Relaxed structures: La2Rh3Ge

Films of La2Rh3Ge with (10-10) faces were cut to different thicknesses. Each has the bulk's composition, and bare surfaces. Indices refer to the conventional cell of the ordered crystal (P63/mmc). The in-plane lattice was held at the bulk's, and all atoms relaxed.

La2Rh3Ge (P63/mmc), relaxed in PBEsol:
{"group": "P6_3/mmc", "cell": {"a": 5.607, "c": 8.119}, "sites": [["Ge", "2a", 0, 0, 0], ["La", "4f", "1/3", "2/3", 0.0645], ["Rh", "6h", 0.1672, 0.3345, 0.75]]}

The (10-10) surface of La2Rh3Ge (P63/mmc), 4.9 Å film, relaxed in r2SCAN:
12
Lattice="5.6807 0 0 0 8.1657 0 0 0 16.2482" pbc="T T F"
La 0 0.234 6.356
Rh 2.84 2.041 6.445
La 0 3.849 6.356
Rh 1.33 6.124 7.663
Rh 4.351 6.124 7.663
Ge 2.84 0 8.124
Ge 2.84 4.083 8.124
Rh 1.33 2.041 8.586
Rh 4.351 2.041 8.586
Rh 2.84 6.124 9.803
La 0 4.316 9.892
La 0 7.932 9.892

The (10-10) surface of La2Rh3Ge (P63/mmc), 4.9 Å film, relaxed in PBEsol:
12
Lattice="5.6071 0 0 0 8.1188 0 0 0 16.2482" pbc="T T F"
La 0 0.256 6.376
La 0 3.803 6.376
Rh 2.804 2.03 6.452
Rh 1.313 6.089 7.655
Rh 4.294 6.089 7.655
Ge 2.804 0 8.124
Ge 2.804 4.059 8.124
Rh 1.313 2.03 8.593
Rh 4.294 2.03 8.593
Rh 2.804 6.089 9.797
La 0 4.315 9.873
La 0 7.863 9.873

The (10-10) surface of La2Rh3Ge (P63/mmc), 9.7 Å film, relaxed in r2SCAN:
24
Lattice="5.6807 0 0 0 8.1657 0 0 0 21.1042" pbc="T T F"
Rh 2.84 2.041 6.337
La 0 0.249 6.407
La 0 3.834 6.407
Rh 1.439 6.124 7.623
Rh 4.242 6.124 7.623
Ge 2.84 0.069 7.888
Ge 2.84 4.014 7.888
Rh 1.381 2.041 8.665
Rh 4.3 2.041 8.665
La 0 4.589 9.845
La 0 7.659 9.845
Rh 2.84 6.124 10.029
Rh 0 2.041 11.075
La 2.84 0.507 11.259
La 2.84 3.576 11.259
Rh 1.46 6.124 12.439
Rh 4.221 6.124 12.439
Ge 0 4.152 13.216
Ge 0 8.097 13.216
Rh 1.401 2.041 13.482
Rh 4.279 2.041 13.482
La 2.84 4.332 14.697
La 2.84 7.917 14.697
Rh 0 6.124 14.768

The (10-10) surface of La2Rh3Ge (P63/mmc), 9.7 Å film, relaxed in PBEsol:
24
Lattice="5.6071 0 0 0 8.1188 0 0 0 21.1042" pbc="T T F"
Rh 2.804 2.03 6.406
La 0 0.272 6.463
La 0 3.787 6.463
Rh 1.403 6.089 7.626
Rh 4.204 6.089 7.626
Ge 2.804 0.053 7.955
Ge 2.804 4.006 7.955
Rh 1.361 2.03 8.72
Rh 4.247 2.03 8.72
La 0 4.578 9.857
La 0 7.6 9.857
Rh 2.804 6.089 9.994
Rh 0 2.03 11.11
La 2.804 0.519 11.247
La 2.804 3.541 11.247
Rh 1.443 6.089 12.384
Rh 4.164 6.089 12.384
Ge 0 4.113 13.149
Ge 0 8.065 13.149
Rh 1.4 2.03 13.478
Rh 4.207 2.03 13.478
La 2.804 4.331 14.641
La 2.804 7.847 14.641
Rh 0 6.089 14.698

The (10-10) surface of La2Rh3Ge (P63/mmc), 14.6 Å film, relaxed in r2SCAN:
36
Lattice="5.6807 0 0 0 8.1657 0 0 0 25.9602" pbc="T T F"
La 0 0.256 6.344
Rh 2.84 2.041 6.342
La 0 3.827 6.344
Rh 1.432 6.124 7.531
Rh 4.249 6.124 7.531
Ge 2.84 0.064 7.874
Ge 2.84 4.019 7.874
Rh 1.394 2.041 8.696
Rh 4.286 2.041 8.696
La 0 4.58 9.733
La 0 7.669 9.733
Rh 2.84 6.124 9.93
Rh 0 2.041 11.176
La 2.84 0.5 11.266
La 2.84 3.582 11.266
Rh 1.419 6.124 12.336
Rh 4.262 6.124 12.336
Ge 0 0 12.98
Ge 0 4.083 12.98
Rh 1.419 2.041 13.625
Rh 4.262 2.041 13.625
La 2.84 4.583 14.695
La 2.84 7.665 14.695
Rh 0 6.124 14.784
Rh 2.84 2.041 16.03
La 0 0.497 16.227
La 0 3.586 16.227
Rh 1.394 6.124 17.265
Rh 4.286 6.124 17.265
Ge 2.84 4.147 18.086
Ge 2.84 8.102 18.086
Rh 1.432 2.041 18.43
Rh 4.249 2.041 18.43
La 0 4.339 19.616
Rh 2.84 6.124 19.618
La 0 7.91 19.616

The (10-10) surface of La2Rh3Ge (P63/mmc), 14.6 Å film, relaxed in PBEsol:
36
Lattice="5.6071 0 0 0 8.1188 0 0 0 25.9602" pbc="T T F"
La 0 0.28 6.44
Rh 2.804 2.03 6.442
La 0 3.779 6.44
Rh 1.398 6.089 7.571
Rh 4.209 6.089 7.571
Ge 2.804 0.048 7.977
Ge 2.804 4.011 7.977
Rh 1.372 2.03 8.775
Rh 4.236 2.03 8.775
La 0 4.57 9.788
La 0 7.608 9.788
Rh 2.804 6.089 9.933
Rh 0 2.03 11.217
La 2.804 0.518 11.295
La 2.804 3.541 11.295
Rh 1.41 6.089 12.314
Rh 4.197 6.089 12.314
Ge 0 0 12.98
Ge 0 4.059 12.98
Rh 1.41 2.03 13.646
Rh 4.197 2.03 13.646
La 2.804 4.577 14.666
Rh 0 6.089 14.744
La 2.804 7.601 14.666
Rh 2.804 2.03 16.028
La 0 0.511 16.172
La 0 3.549 16.172
Rh 1.372 6.089 17.185
Rh 4.236 6.089 17.185
Ge 2.804 4.108 17.983
Ge 2.804 8.071 17.983
Rh 1.398 2.03 18.389
Rh 4.209 2.03 18.389
La 0 4.34 19.521
Rh 2.804 6.089 19.518
La 0 7.838 19.521
